Relaxed structures: EuZn2PAs

Films of EuZn2PAs with (11-20) faces were cut to different thicknesses. Each has the bulk's composition, and bare surfaces. The in-plane lattice was held at the bulk's, and all atoms relaxed.

The (11-20) surface of EuZn2PAs (P3m1), 4.1 Å film, spin-polarized, relaxed in PBEsol (VASP):
10
Lattice="6.8055 0 0 0 7.0942 0 0 0 15.0482" pbc="T T F"
As 5.039 5.909 6.27
P 1.791 3.537 6.493
Eu 0.018 1.228 6.672
Zn 2.573 5.73 6.812
Zn 4.191 3.695 6.899
Zn 4.191 0.148 8.149
Zn 2.573 2.183 8.236
Eu 0.018 4.775 8.376
P 1.791 7.084 8.555
As 5.039 2.362 8.778

The (11-20) surface of EuZn2PAs (P3m1), 6.1 Å film, spin-polarized, relaxed in PBEsol (VASP):
15
Lattice="6.8055 0 0 0 7.0942 0 0 0 17.0964" pbc="T T F"
As 4.966 5.961 6.305
Eu 0.091 1.192 6.471
P 1.828 3.536 6.462
Zn 4.16 3.691 6.772
Zn 2.573 5.752 6.845
P 1.72 0.084 8.548
As 5.103 2.26 8.548
Zn 2.331 2.457 8.548
Eu 0.012 4.736 8.548
Zn 4.431 6.952 8.548
Zn 4.16 3.691 10.324
Zn 2.573 5.752 10.251
Eu 0.091 1.192 10.626
P 1.828 3.536 10.635
As 4.966 5.961 10.792

The (11-20) surface of EuZn2PAs (P3m1), 8.2 Å film, spin-polarized, relaxed in PBEsol (VASP):
20
Lattice="6.8055 0 0 0 7.0942 0 0 0 19.1446" pbc="T T F"
As 4.958 5.974 6.291
P 1.851 3.51 6.495
Eu 0.083 1.186 6.56
Zn 4.176 3.699 6.772
Zn 2.571 5.746 6.84
Eu 0.023 4.738 8.406
Zn 4.323 7.044 8.472
P 1.761 0.048 8.578
As 5.069 2.314 8.57
Zn 2.406 2.394 8.557
P 1.761 3.595 10.567
Zn 2.406 5.941 10.588
As 5.069 5.861 10.574
Eu 0.023 1.191 10.738
Zn 4.323 3.497 10.673
Zn 2.571 2.199 12.305
Zn 4.176 0.152 12.372
Eu 0.083 4.734 12.585
P 1.851 7.057 12.65
As 4.958 2.427 12.853
